Relaxed structures: Ga2Al3As3Sb2

Films of Ga2Al3As3Sb2 with (010) faces were cut to different thicknesses. Each has the bulk's composition, and bare surfaces. Indices refer to the conventional cell of the ordered crystal (Cm). The in-plane lattice was held at the bulk's, and all atoms relaxed.

The (010) surface of Ga2Al3As3Sb2 (Cm), 4.2 Å film, relaxed in PBE (VASP):
20
Lattice="21.046 0.0015 0 -0.0089 5.913 0 0 0 15.1038" pbc="T T F"
Sb 0.013 1.711 6.071
Sb 12.608 1.711 6.071
As 16.838 1.728 6.294
As 4.277 1.715 6.382
As 8.347 1.711 6.391
Ga 14.789 2.773 7.206
Al 18.87 2.758 7.226
Al 2.201 2.665 7.318
Al 10.42 2.655 7.334
Ga 6.31 2.753 7.336
Al 12.719 5.622 7.786
Al 20.939 5.612 7.77
Ga 16.829 5.71 7.768
Ga 4.262 5.729 7.898
Al 8.343 5.714 7.877
As 14.796 4.672 8.722
As 18.866 4.668 8.712
As 6.31 4.684 8.81
Sb 2.081 4.666 9.033
Sb 10.532 4.668 9.032

The (010) surface of Ga2Al3As3Sb2 (Cm), 6.3 Å film, relaxed in PBE (VASP):
30
Lattice="21.046 0.0015 0 -0.0089 5.913 0 0 0 17.2076" pbc="T T F"
Sb 12.671 1.415 6.128
Sb 20.999 1.412 6.127
As 4.323 1.466 6.324
As 8.296 1.472 6.348
As 16.842 1.492 6.368
Al 2.224 2.623 6.886
Al 10.397 2.617 6.908
Ga 14.814 2.79 6.936
Ga 6.302 2.8 6.956
Al 18.854 2.772 6.967
Al 12.775 0.234 8.604
Al 20.898 0.241 8.604
Ga 4.324 0.349 8.604
Ga 16.845 0.294 8.604
Al 8.29 0.363 8.604
As 18.866 4.644 8.604
Sb 2.119 4.668 8.604
As 6.311 4.691 8.604
Sb 10.484 4.684 8.604
As 14.802 4.659 8.604
Al 18.854 2.772 10.241
Al 2.224 2.623 10.322
Al 10.397 2.617 10.299
Ga 6.302 2.8 10.252
Ga 14.814 2.79 10.271
As 16.842 1.492 10.839
As 4.323 1.466 10.884
As 8.296 1.472 10.859
Sb 12.671 1.415 11.079
Sb 20.999 1.412 11.08

The (010) surface of Ga2Al3As3Sb2 (Cm), 8.4 Å film, relaxed in PBE (VASP):
40
Lattice="21.046 0.0015 0 -0.0089 5.913 0 0 0 19.3114" pbc="T T F"
Sb 12.676 1.437 6.054
Sb 20.995 1.433 6.065
As 4.342 1.449 6.348
As 8.277 1.455 6.354
As 16.846 1.493 6.366
Al 2.227 2.536 6.98
Al 10.394 2.532 6.987
Ga 14.812 2.729 7.031
Al 18.861 2.707 7.081
Ga 6.305 2.751 7.094
Al 12.761 0.099 8.404
Al 20.914 0.105 8.417
Ga 4.315 0.225 8.534
Al 8.299 0.248 8.521
Ga 16.837 0.192 8.501
Sb 10.476 4.588 8.648
Sb 2.126 4.575 8.663
As 6.315 4.62 8.71
As 14.804 4.599 8.654
As 18.857 4.591 8.667
As 8.338 1.634 10.644
Sb 12.653 1.619 10.648
As 16.843 1.665 10.602
As 4.286 1.642 10.658
Sb 21.004 1.632 10.663
Ga 6.31 3.148 10.81
Ga 14.833 3.183 10.777
Al 18.817 3.206 10.79
Al 2.234 3.054 10.907
Al 10.387 3.06 10.894
Al 8.333 5.663 12.23
Ga 16.823 5.708 12.218
Al 12.746 5.494 12.331
Al 20.912 5.489 12.324
Ga 4.285 5.685 12.28
As 6.319 4.448 12.946
As 14.86 4.406 12.963
As 18.796 4.413 12.958
Sb 10.468 4.389 13.246
Sb 2.148 4.393 13.257
